Relaxed structures from a DFT study of Se on O's site in HfO2 (Pca21)

They can include metastable forms and reference structures, such as a clean host or a free molecule. Learned potentials proposed many of the starting structures, and made any amorphous part.

A periodic cell (Hf64O127Se, charge -2), relaxed in r2SCAN:
192
Lattice="0 10.0601 10.1175 0 10.0601 -10.1175 -10.4923 10.0601 0" pbc="T T T"
O -1.216 10.181 -8.953
O -3.874 14.903 -8.872
O -6.454 15.294 -8.859
O -9.01 19.894 -8.903
O -2.046 13.083 -8.255
O -7.133 17.946 -8.289
Hf -0.13 8.918 -7.61
Hf -2.762 11.292 -7.609
Hf -5.409 13.923 -7.595
Hf -8.024 16.261 -7.585
O -1.387 10.246 -6.362
O -4.059 14.917 -6.324
O -6.66 15.253 -6.335
O -9.164 19.813 -6.326
O -1.531 15.355 -6.213
O -0.681 7.891 -5.808
O -3.297 12.223 -5.769
O -5.935 12.905 -5.783
O -3.357 17.302 -5.795
O -5.946 17.901 -5.798
O -8.538 17.205 -5.745
O -8.393 22.144 -5.593
O -0.677 13.049 -5.529
Hf -2.421 8.9 -5.087
Hf -5.047 11.225 -5.066
Hf -7.686 13.9 -5.071
Hf -10.316 16.263 -5.074
Hf -10.249 21.351 -5.113
Hf -2.453 13.89 -4.981
Hf -5.066 16.256 -5.038
Hf -7.683 18.91 -5.031
O -1.195 5.208 -3.806
O -3.817 9.859 -3.802
O -6.428 10.25 -3.781
O -1.194 10.276 -3.833
O -9.086 14.858 -3.818
O -3.842 14.907 -3.775
O -6.447 15.246 -3.811
O -1.206 15.299 -3.752
O -9.074 19.903 -3.786
O -3.824 19.937 -3.775
O -6.44 20.289 -3.754
O -9.049 24.956 -3.75
O -1.908 7.887 -3.296
O -4.529 12.226 -3.254
O -7.157 12.902 -3.259
O -9.788 17.246 -3.286
O -7.138 17.901 -3.271
O -4.54 17.259 -3.231
O -1.941 17.951 -3.226
O -9.782 22.268 -3.22
O -7.132 22.968 -3.17
O -1.954 12.947 -3.14
Hf -0.16 8.905 -2.571
Hf -8.03 16.218 -2.588
Hf -0.174 3.83 -2.543
Hf -2.765 6.213 -2.531
Hf -5.392 8.873 -2.523
Hf -8.019 11.22 -2.54
Hf -2.777 11.215 -2.528
Hf -5.418 13.897 -2.52
Hf -0.152 13.911 -2.538
Hf -2.781 16.25 -2.514
Hf -5.451 18.92 -2.467
Hf -8.04 21.264 -2.501
O -1.392 5.182 -1.292
O -4.018 9.861 -1.26
O -1.416 10.246 -1.276
O -9.269 14.858 -1.282
O -4.035 14.871 -1.259
O -6.671 15.239 -1.286
O -9.323 19.918 -1.255
O -4.051 19.923 -1.253
O -9.281 24.964 -1.252
O -6.643 10.243 -1.249
O -1.405 15.276 -1.243
O -6.701 20.26 -1.214
O -8.552 17.244 -0.893
O -0.733 2.8 -0.758
O -0.741 7.86 -0.816
O -3.31 7.194 -0.713
O -5.921 7.873 -0.723
O -8.584 12.202 -0.737
O -3.319 12.216 -0.704
O -5.962 12.89 -0.724
O -0.682 12.923 -0.691
O -3.326 17.231 -0.708
O -5.964 17.911 -0.674
O -0.687 17.936 -0.737
O -8.562 22.304 -0.722
O -3.324 22.28 -0.699
O -5.926 22.976 -0.686
O -8.545 27.293 -0.69
Hf -10.342 11.128 -0.177
Hf -10.274 16.3 -0.099
Hf -2.443 3.846 0.015
Hf -5.064 6.176 -0.025
Hf -7.662 8.851 -0.008
Hf -2.408 8.884 0.002
Hf -5.037 11.235 0.008
Hf -7.701 13.897 0.024
Hf -2.425 13.903 0.001
Hf -5.077 16.228 0.013
Hf -2.456 18.921 0.003
Hf -10.292 21.288 0.031
Hf -5.097 21.26 0.028
Hf -7.696 23.973 -0.001
Hf -10.313 26.32 0.011
Hf -7.781 18.826 0.128
O -1.278 5.412 1.211
O -6.435 15.202 1.226
O -8.981 20.084 1.242
O -3.781 9.862 1.268
O -6.371 10.198 1.287
O -1.151 10.2 1.263
O -3.807 14.889 1.27
O -9.118 14.998 1.256
O -1.191 15.268 1.27
O -3.801 19.935 1.268
O -6.409 20.274 1.304
O -9.063 24.967 1.264
O -9.533 17.615 1.366
O -4.524 7.2 1.776
O -4.515 12.22 1.814
O -7.126 12.855 1.802
O -1.898 12.902 1.812
O -4.517 17.245 1.807
O -1.889 17.927 1.798
O -9.766 22.326 1.835
O -4.561 22.266 1.839
O -7.152 22.99 1.804
O -9.769 27.323 1.826
O -1.9 7.899 1.865
O -7.113 17.925 1.901
Se -10.011 12.15 2.138
Hf -2.853 6.222 2.522
Hf -2.756 11.219 2.534
Hf -5.403 13.926 2.53
Hf -0.155 13.917 2.537
Hf -2.771 16.259 2.526
Hf -5.377 18.931 2.55
Hf -8 21.306 2.542
Hf -5.351 8.846 2.557
Hf -0.152 8.754 2.605
Hf -7.816 11.109 2.583
Hf -8.189 16.3 2.638
Hf -0.218 4.384 2.661
O -3.992 9.868 3.801
O -1.38 10.266 3.79
O -4.001 14.884 3.793
O -6.599 15.288 3.785
O -1.4 15.278 3.793
O -9.242 19.907 3.768
O -3.993 19.947 3.786
O -6.615 20.323 3.812
O -9.272 24.949 3.783
O -6.538 10.185 3.859
O -9.12 14.729 3.926
O -5.901 12.893 4.332
O -3.31 17.265 4.322
O -3.296 12.214 4.355
O -0.683 12.92 4.354
O -8.521 17.277 4.427
O -5.892 17.975 4.393
O -8.563 22.278 4.357
O -0.691 7.968 4.473
Hf -10.278 16.265 5.03
Hf -10.306 21.267 5.038
Hf -2.447 8.908 5.072
Hf -5.033 11.218 5.091
Hf -7.633 13.882 5.101
Hf -2.436 13.914 5.057
Hf -5.054 16.249 5.051
Hf -7.647 18.971 5.077
O -1.206 10.26 6.31
O -3.806 14.905 6.32
O -6.424 15.266 6.331
O -9.06 19.934 6.289
O -4.525 12.235 6.88
O -1.92 12.91 6.862
O -4.524 17.249 6.886
O -9.746 17.268 6.888
O -7.141 17.955 6.899
O -9.789 22.253 6.887
Hf -0.182 8.846 7.537
Hf -2.797 11.239 7.597
Hf -5.403 13.907 7.611
Hf -8.034 16.26 7.595
O -1.424 10.204 8.801
O -4.014 14.896 8.845
O -9.248 19.855 8.781
O -6.642 15.268 8.852

A periodic cell (Hf64O127Se, charge -4), relaxed in r2SCAN:
192
Lattice="0 10.0601 10.1175 0 10.0601 -10.1175 -10.4923 10.0601 0" pbc="T T T"
O -1.225 10.154 -8.994
O -3.883 14.878 -8.875
O -6.468 15.277 -8.876
O -9.04 19.877 -8.922
O -2.039 13.056 -8.327
O -7.146 17.93 -8.291
Hf -2.753 11.261 -7.703
Hf -0.143 8.902 -7.627
Hf -5.422 13.902 -7.625
Hf -8.035 16.24 -7.593
O -1.405 10.213 -6.42
O -6.693 15.228 -6.352
O -4.135 14.904 -6.324
O -9.166 19.787 -6.348
O -1.601 15.277 -6.182
O -3.293 12.196 -5.979
O -5.999 12.85 -5.888
O -0.701 7.865 -5.832
O -8.548 17.195 -5.758
O -3.371 17.304 -5.804
O -5.948 17.893 -5.803
O -8.398 22.127 -5.596
O -0.738 12.992 -5.468
Hf -5.025 11.218 -5.176
Hf -2.423 8.912 -5.091
Hf -7.667 13.888 -5.073
Hf -10.323 16.26 -5.072
Hf -10.266 21.323 -5.125
Hf -5.08 16.233 -5.001
Hf -7.677 18.892 -5.049
Hf -2.57 13.737 -4.861
O -1.145 10.193 -3.926
O -1.198 5.194 -3.813
O -3.868 9.912 -3.804
O -6.441 10.277 -3.838
O -4.273 12.554 -3.758
O -9.083 14.827 -3.817
O -3.77 15.041 -3.798
O -6.447 15.191 -3.822
O -9.053 19.885 -3.797
O -3.826 19.936 -3.792
O -6.44 20.275 -3.768
O -9.037 24.946 -3.755
O -1.177 15.262 -3.73
O -1.922 7.872 -3.312
O -9.79 17.228 -3.294
O -7.141 17.872 -3.285
O -7.115 12.841 -3.243
O -4.543 17.282 -3.213
O -1.946 17.949 -3.238
O -9.788 22.24 -3.22
O -7.142 22.958 -3.185
O -1.945 12.941 -3.004
Hf -0.175 3.817 -2.558
Hf -0.177 8.915 -2.596
Hf -8.031 11.175 -2.556
Hf -8.01 16.177 -2.593
Hf -2.781 6.215 -2.531
Hf -5.397 8.929 -2.539
Hf -0.142 13.886 -2.521
Hf -2.757 16.243 -2.515
Hf -5.46 18.906 -2.476
Hf -8.046 21.25 -2.523
Hf -3.022 11.294 -2.412
Hf -5.394 13.666 -2.399
O -1.389 5.168 -1.306
O -6.679 10.185 -1.269
O -1.41 10.257 -1.323
O -9.276 14.837 -1.285
O -4.002 14.798 -1.26
O -6.662 15.213 -1.286
O -9.319 19.891 -1.27
O -4.053 19.904 -1.28
O -9.264 24.957 -1.259
O -3.946 9.688 -1.212
O -1.381 15.285 -1.227
O -6.714 20.241 -1.232
O -8.548 17.209 -0.892
O -0.733 2.784 -0.78
O -0.749 7.847 -0.836
O -0.696 17.919 -0.755
O -3.29 7.128 -0.689
O -5.933 7.848 -0.732
O -8.58 12.179 -0.739
O -3.344 17.197 -0.701
O -5.971 17.891 -0.674
O -8.568 22.283 -0.742
O -3.326 22.258 -0.718
O -5.94 22.957 -0.72
O -8.555 27.279 -0.703
O -0.632 12.956 -0.626
O -3.205 12.146 -0.488
O -5.997 12.947 -0.541
Hf -10.346 11.117 -0.192
Hf -5.028 11.22 -0.088
Hf -10.288 16.288 -0.109
Hf -2.454 3.843 -0.014
Hf -5.064 6.172 -0.032
Hf -7.669 8.827 -0.004
Hf -2.402 8.877 -0.016
Hf -2.395 13.909 0.035
Hf -5.093 16.177 -0.014
Hf -2.466 18.89 -0.03
Hf -5.113 21.242 -0.007
Hf -10.315 21.262 0.005
Hf -7.706 23.958 -0.027
Hf -10.315 26.303 -0.002
Hf -7.739 13.903 0.053
Hf -7.796 18.812 0.108
O -1.299 5.399 1.209
O -1.169 10.184 1.246
O -6.47 15.219 1.236
O -3.823 19.896 1.224
O -8.987 20.08 1.218
O -3.805 9.834 1.275
O -6.403 10.189 1.257
O -3.824 14.876 1.27
O -9.161 14.993 1.27
O -1.195 15.269 1.282
O -6.421 20.247 1.268
O -9.073 24.946 1.258
O -9.565 17.601 1.361
O -4.548 7.176 1.776
O -4.54 17.216 1.799
O -1.906 17.91 1.775
O -4.578 22.245 1.768
O -9.787 22.299 1.848
O -7.173 22.965 1.754
O -9.778 27.307 1.812
O -1.922 7.878 1.887
O -4.547 12.21 1.869
O -7.184 12.882 1.874
O -1.908 12.926 1.881
O -7.147 17.913 1.898
Se -10.032 12.136 2.138
Hf -5.356 8.849 2.529
Hf -2.798 11.22 2.505
Hf -5.427 13.909 2.525
Hf -0.158 13.9 2.544
Hf -2.791 16.253 2.529
Hf -5.397 18.901 2.512
Hf -8.014 21.299 2.526
Hf -2.88 6.196 2.552
Hf -0.184 8.722 2.613
Hf -7.822 11.092 2.562
Hf -8.218 16.285 2.638
Hf -0.285 4.35 2.677
O -3.997 19.898 3.748
O -4.005 9.864 3.793
O -6.541 10.181 3.842
O -1.397 10.255 3.772
O -4.023 14.877 3.793
O -6.636 15.284 3.79
O -1.415 15.267 3.792
O -9.257 19.893 3.753
O -6.631 20.285 3.763
O -9.282 24.937 3.788
O -9.167 14.706 3.926
O -3.318 17.253 4.323
O -3.298 12.198 4.369
O -5.898 12.903 4.357
O -0.681 12.918 4.377
O -8.552 17.263 4.421
O -5.91 17.955 4.369
O -8.574 22.258 4.359
O -0.705 7.953 4.487
Hf -2.446 13.907 5.048
Hf -10.317 16.228 5.039
Hf -7.654 18.954 5.049
Hf -10.316 21.253 5.018
Hf -2.467 8.902 5.053
Hf -5.041 11.213 5.079
Hf -7.653 13.867 5.087
Hf -5.062 16.249 5.051
O -1.214 10.256 6.295
O -3.813 14.902 6.316
O -6.429 15.265 6.324
O -9.077 19.905 6.27
O -4.532 12.224 6.876
O -1.927 12.904 6.858
O -9.756 17.25 6.887
O -4.529 17.262 6.881
O -7.143 17.962 6.874
O -9.784 22.234 6.882
Hf -0.188 8.836 7.516
Hf -2.801 11.228 7.581
Hf -5.415 13.901 7.592
Hf -8.028 16.262 7.578
O -1.429 10.188 8.778
O -4.026 14.868 8.834
O -6.646 15.255 8.836
O -9.267 19.84 8.766

A periodic cell (Hf64O127Se, charge -3, atomic moments summing to 0.8 μB), relaxed in r2SCAN:
192
Lattice="0 10.0601 10.1175 0 10.0601 -10.1175 -10.4923 10.0601 0" pbc="T T T"
O -9.354 19.587 -9.122
O -1.336 10.302 -8.932
O -3.855 14.899 -8.867
O -6.461 15.282 -8.87
O -1.932 13.009 -8.257
O -7.165 17.922 -8.282
Hf -0.139 8.948 -7.619
Hf -2.798 11.243 -7.627
Hf -5.419 13.925 -7.605
Hf -8.059 16.259 -7.578
O -1.408 10.251 -6.367
O -6.654 15.261 -6.361
O -4.046 14.916 -6.345
O -9.256 19.724 -6.232
O -0.729 7.874 -5.761
O -3.305 12.241 -5.802
O -5.939 12.924 -5.803
O -3.339 17.283 -5.795
O -5.966 17.914 -5.788
O -8.532 17.183 -5.707
O -0.68 13.023 -5.637
O -8.433 22.192 -5.356
Hf -2.428 8.91 -5.071
Hf -5.059 11.239 -5.082
Hf -7.714 13.927 -5.105
Hf -10.328 16.274 -5.078
Hf -5.074 16.274 -5.078
Hf -7.717 18.948 -5.064
Hf -10.258 21.285 -5.121
Hf -2.45 13.899 -5.029
O -1.211 5.222 -3.802
O -3.826 9.889 -3.799
O -6.432 10.273 -3.785
O -1.202 10.275 -3.837
O -9.09 14.896 -3.817
O -3.829 14.943 -3.824
O -6.485 15.318 -3.849
O -1.215 15.302 -3.78
O -9.09 19.92 -3.764
O -3.807 19.919 -3.773
O -9.089 24.99 -3.783
O -6.455 20.323 -3.744
O -7.18 12.934 -3.355
O -4.516 12.279 -3.338
O -4.558 17.276 -3.254
O -1.921 17.933 -3.294
O -1.924 7.91 -3.244
O -1.966 12.96 -3.185
O -9.813 17.27 -3.244
O -7.181 17.963 -3.221
O -9.848 22.261 -3.152
O -7.163 23.047 -3.128
Hf -8.021 11.246 -2.577
Hf -5.423 13.949 -2.634
Hf -8.072 16.277 -2.568
Hf -8.058 21.331 -2.557
Hf -0.177 3.842 -2.543
Hf -2.791 6.225 -2.52
Hf -5.423 8.915 -2.489
Hf -0.178 8.925 -2.549
Hf -2.843 11.253 -2.504
Hf -0.177 13.92 -2.527
Hf -2.804 16.269 -2.53
Hf -5.443 18.942 -2.503
O -1.416 5.214 -1.267
O -1.437 10.268 -1.289
O -9.314 14.938 -1.31
O -4.064 14.912 -1.308
O -6.668 15.303 -1.318
O -1.431 15.292 -1.263
O -9.296 19.938 -1.263
O -4.053 19.942 -1.264
O -9.296 24.974 -1.26
O -4.082 9.922 -1.25
O -6.717 10.259 -1.234
O -6.683 20.321 -1.246
O -5.981 12.898 -1.02
O -8.661 12.266 -0.846
O -0.728 17.934 -0.767
O -0.745 2.821 -0.75
O -3.324 7.217 -0.708
O -5.953 7.865 -0.736
O -0.719 7.915 -0.717
O -3.382 12.26 -0.686
O -0.713 12.936 -0.7
O -8.583 17.272 -0.729
O -3.361 17.267 -0.736
O -5.96 17.958 -0.695
O -8.566 22.29 -0.693
O -3.32 22.278 -0.687
O -5.927 23.003 -0.675
O -8.57 27.312 -0.691
Hf -10.341 11.104 -0.175
Hf -7.694 13.918 -0.109
Hf -2.448 3.853 0.003
Hf -5.083 6.197 -0.016
Hf -2.488 8.934 -0.004
Hf -2.467 13.932 -0.006
Hf -5.088 16.246 0.001
Hf -10.324 16.295 -0.03
Hf -7.709 18.95 0.007
Hf -2.478 18.937 0.006
Hf -10.322 21.309 -0.02
Hf -5.095 21.288 0.001
Hf -7.699 23.98 -0.003
Hf -10.321 26.35 0.02
Hf -7.693 8.896 0.065
Hf -5.211 11.402 0.122
O -1.277 5.326 1.246
O -1.206 10.262 1.235
O -6.787 12.703 1.199
O -9.141 14.88 1.228
O -3.833 14.943 1.212
O -6.554 15.32 1.233
O -9.091 19.931 1.244
O -3.827 9.887 1.276
O -6.42 10.165 1.313
O -1.216 15.279 1.254
O -3.885 19.91 1.255
O -6.475 20.315 1.267
O -9.079 24.943 1.255
O -4.55 7.197 1.789
O -1.939 7.931 1.83
O -1.914 12.933 1.806
O -9.79 17.253 1.804
O -4.556 17.26 1.811
O -1.915 17.95 1.778
O -7.182 17.96 1.841
O -9.794 22.287 1.802
O -4.543 22.286 1.805
O -7.167 22.984 1.807
O -4.491 12.226 1.919
O -9.833 27.239 1.908
Se -9.67 11.971 2.152
Hf -2.84 6.24 2.511
Hf -5.393 8.879 2.544
Hf -0.164 8.896 2.501
Hf -2.784 11.243 2.529
Hf -0.176 13.921 2.512
Hf -8.037 16.214 2.528
Hf -2.799 16.258 2.517
Hf -5.427 18.944 2.535
Hf -8.044 21.292 2.511
Hf -0.267 4.104 2.596
Hf -5.56 13.953 2.602
Hf -7.294 11.827 2.98
O -9.266 19.934 3.745
O -1.459 5.293 3.823
O -3.948 9.837 3.799
O -1.364 10.262 3.769
O -3.988 14.888 3.801
O -9.315 15.004 3.825
O -1.402 15.289 3.776
O -4.015 19.955 3.769
O -6.652 20.338 3.786
O -9.289 24.94 3.779
O -6.467 10.202 3.903
O -6.549 15.477 3.853
O -0.69 7.917 4.336
O -0.702 12.932 4.325
O -3.321 17.285 4.317
O -8.576 22.297 4.297
O -3.276 12.196 4.402
O -8.564 17.294 4.357
O -5.895 18.025 4.385
O -5.9 12.877 4.488
Hf -2.429 8.902 5.026
Hf -2.451 13.934 5.042
Hf -10.308 21.295 5.017
Hf -4.986 11.181 5.131
Hf -7.655 14 5.051
Hf -10.319 16.316 5.113
Hf -5.03 16.292 5.066
Hf -7.671 18.95 5.05
O -9.064 19.957 6.244
O -1.207 10.258 6.29
O -3.824 14.918 6.329
O -6.438 15.315 6.345
O -9.803 22.296 6.814
O -4.532 12.22 6.941
O -1.93 12.929 6.871
O -9.77 17.279 6.882
O -4.53 17.29 6.9
O -7.173 17.968 6.877
Hf -0.192 8.879 7.536
Hf -2.796 11.256 7.598
Hf -5.428 13.924 7.598
Hf -8.027 16.276 7.609
O -9.284 19.935 8.69
O -1.434 10.2 8.797
O -4.028 14.909 8.852
O -6.654 15.284 8.856

A periodic cell (Hf64O127Se, charge -1, atomic moments summing to 0.7 μB), relaxed in r2SCAN:
192
Lattice="0 10.0601 10.1175 0 10.0601 -10.1175 -10.4923 10.0601 0" pbc="T T T"
O -9.332 19.621 -9.106
O -1.341 10.288 -8.94
O -3.86 14.905 -8.866
O -6.463 15.289 -8.863
O -7.166 17.944 -8.295
O -1.963 13.028 -8.242
Hf -0.124 8.953 -7.62
Hf -2.797 11.246 -7.62
Hf -5.421 13.922 -7.597
Hf -8.055 16.257 -7.574
O -1.397 10.244 -6.359
O -4.046 14.908 -6.333
O -6.661 15.249 -6.344
O -9.153 19.809 -6.299
O -0.691 7.893 -5.759
O -3.303 12.225 -5.773
O -5.94 12.91 -5.787
O -3.347 17.279 -5.788
O -5.965 17.884 -5.8
O -8.539 17.186 -5.712
O -0.676 13.031 -5.606
O -8.444 22.128 -5.29
Hf -2.426 8.897 -5.073
Hf -5.058 11.232 -5.071
Hf -7.701 13.916 -5.074
Hf -10.321 16.267 -5.064
Hf -5.079 16.25 -5.056
Hf -10.304 21.279 -5.093
Hf -2.456 13.901 -5.018
Hf -7.711 18.908 -5.041
O -1.203 5.21 -3.795
O -3.83 9.866 -3.803
O -6.443 10.249 -3.797
O -1.217 10.268 -3.826
O -9.083 14.881 -3.795
O -3.838 14.913 -3.792
O -6.467 15.281 -3.811
O -1.216 15.3 -3.77
O -9.115 19.884 -3.776
O -3.815 19.924 -3.796
O -6.455 20.314 -3.758
O -9.087 24.974 -3.768
O -4.54 12.238 -3.275
O -7.165 12.92 -3.279
O -1.92 17.928 -3.296
O -1.918 7.896 -3.25
O -1.965 12.955 -3.181
O -9.806 17.245 -3.227
O -4.551 17.267 -3.242
O -7.173 17.943 -3.215
O -7.133 23.019 -3.182
O -9.859 22.246 -3.138
Hf -8.025 11.223 -2.571
Hf -5.422 13.918 -2.552
Hf -8.064 21.315 -2.577
Hf -0.171 3.839 -2.526
Hf -2.783 6.208 -2.525
Hf -5.421 8.883 -2.518
Hf -0.173 8.905 -2.547
Hf -2.809 11.236 -2.528
Hf -0.179 13.916 -2.516
Hf -8.059 16.256 -2.542
Hf -2.8 16.26 -2.525
Hf -5.438 18.944 -2.512
O -1.407 5.206 -1.264
O -4.053 9.888 -1.265
O -1.419 10.253 -1.287
O -9.295 14.905 -1.27
O -4.051 14.9 -1.27
O -6.671 15.279 -1.287
O -1.427 15.282 -1.255
O -9.283 19.93 -1.269
O -4.048 19.946 -1.278
O -6.678 20.328 -1.264
O -9.294 24.977 -1.251
O -6.668 10.257 -1.246
O -8.617 12.225 -0.78
O -5.963 12.909 -0.8
O -0.719 17.94 -0.762
O -0.736 2.814 -0.737
O -3.321 7.21 -0.72
O -5.947 7.876 -0.733
O -0.708 7.904 -0.71
O -3.342 12.23 -0.712
O -0.708 12.937 -0.689
O -8.574 17.264 -0.716
O -3.342 17.263 -0.729
O -5.956 17.967 -0.704
O -8.562 22.294 -0.713
O -3.329 22.289 -0.718
O -5.929 23.002 -0.695
O -8.565 27.317 -0.694
Hf -10.344 11.092 -0.179
Hf -2.45 3.848 0.01
Hf -5.079 6.195 -0.016
Hf -7.701 8.901 0.047
Hf -2.459 8.904 -0.004
Hf -5.106 11.251 0.019
Hf -7.706 13.9 -0.044
Hf -2.45 13.912 -0.005
Hf -10.311 16.291 -0.02
Hf -5.078 16.28 -0.021
Hf -2.472 18.947 -0.003
Hf -7.711 18.968 -0.012
Hf -10.31 21.306 -0.022
Hf -5.096 21.292 -0.003
Hf -7.699 23.977 0.001
Hf -10.321 26.351 0.027
O -1.274 5.334 1.25
O -1.212 10.271 1.236
O -6.472 15.349 1.235
O -9.09 19.936 1.243
O -3.881 19.916 1.248
O -3.839 9.885 1.256
O -6.453 10.258 1.33
O -9.105 14.912 1.274
O -3.834 14.924 1.254
O -1.218 15.282 1.26
O -6.477 20.319 1.258
O -9.076 24.947 1.264
O -6.988 12.963 1.617
O -4.552 7.206 1.784
O -1.942 7.935 1.836
O -4.509 12.264 1.804
O -1.917 12.934 1.815
O -9.794 17.265 1.816
O -4.533 17.265 1.809
O -7.177 17.973 1.824
O -1.896 17.959 1.783
O -9.788 22.29 1.805
O -4.541 22.285 1.807
O -7.163 22.983 1.805
O -9.822 27.251 1.903
Se -9.804 11.988 2.154
Hf -2.854 6.246 2.516
Hf -5.413 8.871 2.533
Hf -0.171 8.909 2.506
Hf -2.789 11.243 2.512
Hf -0.165 13.923 2.518
Hf -5.374 14.015 2.466
Hf -8.03 16.278 2.533
Hf -2.764 16.294 2.524
Hf -5.416 18.956 2.518
Hf -8.042 21.297 2.516
Hf -0.275 4.147 2.613
Hf -7.497 11.633 3.028
O -9.267 19.934 3.75
O -1.465 5.307 3.838
O -3.967 9.849 3.78
O -1.383 10.271 3.764
O -4.015 14.892 3.798
O -9.306 14.985 3.84
O -6.601 15.297 3.776
O -1.406 15.287 3.787
O -4.017 19.941 3.771
O -6.646 20.316 3.782
O -9.285 24.936 3.793
O -6.476 10.144 3.917
O -6.005 12.76 4.17
O -0.682 7.921 4.343
O -3.32 12.23 4.347
O -0.702 12.926 4.332
O -3.312 17.267 4.328
O -5.924 17.96 4.339
O -8.567 22.287 4.324
O -8.555 17.278 4.351
Hf -2.432 8.892 5.023
Hf -7.676 18.953 5.046
Hf -10.309 21.291 5.027
Hf -4.991 11.172 5.094
Hf -2.434 13.925 5.054
Hf -7.699 13.963 5.089
Hf -10.324 16.312 5.12
Hf -5.052 16.275 5.061
O -9.072 19.938 6.249
O -1.212 10.254 6.286
O -3.818 14.909 6.318
O -6.437 15.283 6.307
O -9.793 22.278 6.848
O -4.53 12.244 6.858
O -1.917 12.916 6.859
O -9.767 17.269 6.882
O -4.533 17.265 6.874
O -7.163 17.949 6.866
Hf -0.195 8.87 7.531
Hf -2.8 11.251 7.584
Hf -5.413 13.924 7.6
Hf -8.031 16.273 7.618
O -9.263 19.911 8.697
O -1.427 10.204 8.784
O -4.023 14.908 8.849
O -6.651 15.281 8.846
